Crystal record: KCuI3 (P63/mmc)

This crystal was built from CsCuBr3 (P63mc; itself made from CsCuCl3 by substitution) by replacing Br by I, then replacing Cs by K.

PBEsol: plane-wave DFT (GPAW), gave the structure
SevenNet-l3i5: machine-learned potential, relaxed for itself

Computing times, on virtual CPUs of a shared server
Method | k-points | One run
PBEsol (GPAW) | 5×5×4 | 3.3 min on 2 CPUs
SevenNet-l3i5 | n/a | under 1 s on 1 CPU
One run is the wall time to compute the 10-atom cell from scratch, at fixed geometry with those k-points, plus any analysis of its bands, orbitals and charges, which differs between methods.

A machine-learned potential finds that this structure, once disturbed, distorts and gains at least 50 meV per atom. The density of states is a broadened average over interpolated bands, and can be 20% or more from the value at the Fermi level itself. The formation energy's elemental references include the I2 molecule.

Property | Method and value
Formation energy (eV/atom) | PBEsol gives −0.772, SevenNet-l3i5 gives −0.709
Volume per atom (Å³) | PBEsol gives 33.36, SevenNet-l3i5 gives 35.97
Density of states at E_F (states/eV per atom) | PBEsol gives 0.66
Highest phonon at Γ (cm⁻¹) | SevenNet-l3i5 gives 123

It has no band gap in PBEsol, and the states at the Fermi level are mainly I p and Cu d.

At 0 K, local-orbital PBE in the program CP2K finds it unstable, with imaginary vibration at the zone centre (down to 34i cm⁻¹).

data_KCuI3
_symmetry_space_group_name_H-M 'P63/mmc'
_symmetry_Int_Tables_number 194
_cell_length_a 7.564
_cell_length_b 7.564
_cell_length_c 6.733
_cell_angle_alpha 90
_cell_angle_beta 90
_cell_angle_gamma 120
loop_
_atom_site_label
_atom_site_fract_x
_atom_site_fract_y
_atom_site_fract_z
Cu1 0 0 0
I1 0.1671 0.3342 0.25
K1 0.6667 0.3333 0.25